Relaxed structures: Cd2OS

In Cd2OS, every S atom was replaced by Se or Te. Each began in the structure of Cd2OS, and the atoms and the lattice relaxed within its symmetry.

Cd2OS (Pnma), relaxed in r2SCAN (our DFT code):
{"group": "Pnma", "cell": {"a": 5.912, "b": 3.707, "c": 13.821}, "sites": [["Cd", "4c", 0.1518, 0.25, 0.8156], ["Cd", "4c", 0.2086, 0.75, 0.5831], ["O", "4c", 0.2199, 0.75, 0.1708], ["S", "4c", 0.2344, 0.25, 0.4322]]}

Cd2OS (Pnma), relaxed in PBEsol (our DFT code):
{"group": "Pnma", "cell": {"a": 5.91, "b": 3.671, "c": 13.695}, "sites": [["Cd", "4c", 0.1516, 0.25, 0.8173], ["Cd", "4c", 0.2034, 0.75, 0.5841], ["O", "4c", 0.2191, 0.75, 0.1717], ["S", "4c", 0.2332, 0.25, 0.4341]]}

Cd2OS (Pnma), relaxed in SOGGA (VASP) (doubtful: it relaxed to a cell whose proportions differ from the given one's by over 8%):
{"group": "Pnma", "cell": {"a": 5.529, "b": 3.722, "c": 14.042}, "sites": [["Cd", "4c", 0.1844, 0.25, 0.8178], ["Cd", "4c", 0.2274, 0.75, 0.5832], ["O", "4c", 0.2202, 0.75, 0.171], ["S", "4c", 0.2445, 0.25, 0.436]]}

Cd2OS (Pnma), relaxed in r2SCAN+rVV10 (our DFT code) (doubtful: it relaxed to a cell whose proportions differ from the given one's by over 8%):
{"group": "Pnma", "cell": {"a": 5.553, "b": 3.734, "c": 14.097}, "sites": [["Cd", "4c", 0.1813, 0.25, 0.8161], ["Cd", "4c", 0.2294, 0.75, 0.5834], ["O", "4c", 0.2209, 0.75, 0.1706], ["S", "4c", 0.2442, 0.25, 0.4341]]}

Cd2OS (Pnma), relaxed in HSE06 (our DFT code):
{"group": "Pnma", "cell": {"a": 6.086, "b": 3.689, "c": 13.669}, "sites": [["Cd", "4c", 0.141, 0.25, 0.8174], ["Cd", "4c", 0.1971, 0.75, 0.5858], ["O", "4c", 0.2186, 0.75, 0.1729], ["S", "4c", 0.2277, 0.25, 0.4318]]}

Cd2OS (Pnma), relaxed in PBE0-1/3 (our DFT code):
{"group": "Pnma", "cell": {"a": 6.047, "b": 3.679, "c": 13.641}, "sites": [["Cd", "4c", 0.1412, 0.25, 0.8172], ["Cd", "4c", 0.1981, 0.75, 0.5857], ["O", "4c", 0.2193, 0.75, 0.1728], ["S", "4c", 0.2288, 0.25, 0.4316]]}

Cd2OSe (Pnma), relaxed in r2SCAN (our DFT code):
{"group": "Pnma", "cell": {"a": 6.104, "b": 3.805, "c": 14.003}, "sites": [["Cd", "4c", 0.133, 0.25, 0.81], ["Cd", "4c", 0.209, 0.75, 0.5872], ["O", "4c", 0.2236, 0.75, 0.17], ["Se", "4c", 0.2359, 0.25, 0.4294]]}

Cd2OSe (Pnma), relaxed in PBEsol (our DFT code):
{"group": "Pnma", "cell": {"a": 6.018, "b": 3.776, "c": 13.985}, "sites": [["Cd", "4c", 0.1394, 0.25, 0.8123], ["Cd", "4c", 0.2068, 0.75, 0.5889], ["O", "4c", 0.2231, 0.75, 0.1714], ["Se", "4c", 0.2383, 0.25, 0.433]]}

Cd2OSe (Pnma), relaxed in SOGGA (VASP):
{"group": "Pnma", "cell": {"a": 5.889, "b": 3.789, "c": 14.121}, "sites": [["Cd", "4c", 0.1507, 0.25, 0.8131], ["Cd", "4c", 0.2139, 0.75, 0.5886], ["O", "4c", 0.2228, 0.75, 0.1712], ["Se", "4c", 0.2421, 0.25, 0.4346]]}

Cd2OSe (Pnma), relaxed in r2SCAN+rVV10 (our DFT code):
{"group": "Pnma", "cell": {"a": 5.924, "b": 3.81, "c": 14.088}, "sites": [["Cd", "4c", 0.1451, 0.25, 0.8097], ["Cd", "4c", 0.219, 0.75, 0.5864], ["O", "4c", 0.223, 0.75, 0.169], ["Se", "4c", 0.2401, 0.25, 0.4303]]}

Cd2OSe (Pnma), relaxed in HSE06 (our DFT code):
{"group": "Pnma", "cell": {"a": 6.171, "b": 3.804, "c": 13.946}, "sites": [["Cd", "4c", 0.1301, 0.25, 0.8128], ["Cd", "4c", 0.2009, 0.75, 0.5904], ["O", "4c", 0.2237, 0.75, 0.1727], ["Se", "4c", 0.2338, 0.25, 0.4306]]}

Cd2OSe (Pnma), relaxed in PBE0-1/3 (our DFT code):
{"group": "Pnma", "cell": {"a": 6.144, "b": 3.791, "c": 13.904}, "sites": [["Cd", "4c", 0.1295, 0.25, 0.8126], ["Cd", "4c", 0.2013, 0.75, 0.5903], ["O", "4c", 0.2242, 0.75, 0.1725], ["Se", "4c", 0.2343, 0.25, 0.4303]]}

Cd2OTe (Pnma), unstable to distortion according to a learned potential, relaxed in PBEsol (our DFT code):
{"group": "Pnma", "cell": {"a": 6.233, "b": 3.95, "c": 14.406}, "sites": [["Cd", "4c", 0.1165, 0.25, 0.8049], ["Cd", "4c", 0.2094, 0.75, 0.5976], ["O", "4c", 0.2302, 0.75, 0.1721], ["Te", "4c", 0.2444, 0.25, 0.4309]]}

Cd2OTe (Pnma), unstable to distortion according to a learned potential, relaxed in SOGGA (VASP):
{"group": "Pnma", "cell": {"a": 6.167, "b": 3.966, "c": 14.396}, "sites": [["Cd", "4c", 0.1217, 0.25, 0.805], ["Cd", "4c", 0.2161, 0.75, 0.5956], ["O", "4c", 0.2297, 0.75, 0.1706], ["Te", "4c", 0.2443, 0.25, 0.431]]}

Cd2OTe (Pnma), unstable to distortion according to a learned potential, relaxed in HSE06 (our DFT code):
{"group": "Pnma", "cell": {"a": 6.361, "b": 3.982, "c": 14.451}, "sites": [["Cd", "4c", 0.11, 0.25, 0.806], ["Cd", "4c", 0.203, 0.75, 0.6004], ["O", "4c", 0.2315, 0.75, 0.174], ["Te", "4c", 0.2416, 0.25, 0.429]]}

Cd2OTe (Pnma), unstable to distortion according to a learned potential, relaxed in PBE0-1/3 (our DFT code):
{"group": "Pnma", "cell": {"a": 6.336, "b": 3.982, "c": 14.335}, "sites": [["Cd", "4c", 0.1089, 0.25, 0.8053], ["Cd", "4c", 0.2052, 0.75, 0.5993], ["O", "4c", 0.2316, 0.75, 0.173], ["Te", "4c", 0.2408, 0.25, 0.4274]]}

Cd2OSe (Pnma), held on the lattice of Cd2OS, relaxed in r2SCAN (our DFT code):
{"group": "Pnma", "cell": {"a": 5.914, "b": 3.707, "c": 13.819}, "sites": [["Cd", "4c", 0.1345, 0.25, 0.8057], ["Cd", "4c", 0.221, 0.75, 0.58], ["O", "4c", 0.2259, 0.75, 0.1659], ["Se", "4c", 0.238, 0.25, 0.4274]]}

Cd2OSe (Pnma), held on the lattice of Cd2OS, relaxed in PBEsol (our DFT code):
{"group": "Pnma", "cell": {"a": 5.91, "b": 3.671, "c": 13.695}, "sites": [["Cd", "4c", 0.135, 0.25, 0.8086], ["Cd", "4c", 0.2123, 0.75, 0.5826], ["O", "4c", 0.2265, 0.75, 0.168], ["Se", "4c", 0.24, 0.25, 0.4311]]}

Cd2OSe (Pnma), held on the lattice of Cd2OS, relaxed in SOGGA (VASP) (doubtful: it relaxed to a cell whose proportions differ from the given one's by over 8%):
{"group": "Pnma", "cell": {"a": 5.498, "b": 3.728, "c": 14.071}, "sites": [["Cd", "4c", 0.1829, 0.25, 0.8156], ["Cd", "4c", 0.2291, 0.75, 0.5896], ["O", "4c", 0.2223, 0.75, 0.1719], ["Se", "4c", 0.2496, 0.25, 0.4393]]}

Cd2OSe (Pnma), held on the lattice of Cd2OS, relaxed in r2SCAN+rVV10 (our DFT code) (doubtful: it relaxed to a cell whose proportions differ from the given one's by over 8%):
{"group": "Pnma", "cell": {"a": 5.536, "b": 3.737, "c": 14.115}, "sites": [["Cd", "4c", 0.1758, 0.25, 0.8125], ["Cd", "4c", 0.2327, 0.75, 0.5874], ["O", "4c", 0.2238, 0.75, 0.1701], ["Se", "4c", 0.2473, 0.25, 0.4353]]}

Cd2OSe (Pnma), held on the lattice of Cd2OS, relaxed in HSE06 (our DFT code):
{"group": "Pnma", "cell": {"a": 6.086, "b": 3.689, "c": 13.668}, "sites": [["Cd", "4c", 0.1237, 0.25, 0.8092], ["Cd", "4c", 0.2056, 0.75, 0.5838], ["O", "4c", 0.2269, 0.75, 0.1699], ["Se", "4c", 0.2352, 0.25, 0.4291]]}

Cd2OSe (Pnma), held on the lattice of Cd2OS, relaxed in PBE0-1/3 (our DFT code):
{"group": "Pnma", "cell": {"a": 6.048, "b": 3.679, "c": 13.641}, "sites": [["Cd", "4c", 0.1239, 0.25, 0.809], ["Cd", "4c", 0.2065, 0.75, 0.5839], ["O", "4c", 0.2277, 0.75, 0.1698], ["Se", "4c", 0.236, 0.25, 0.429]]}
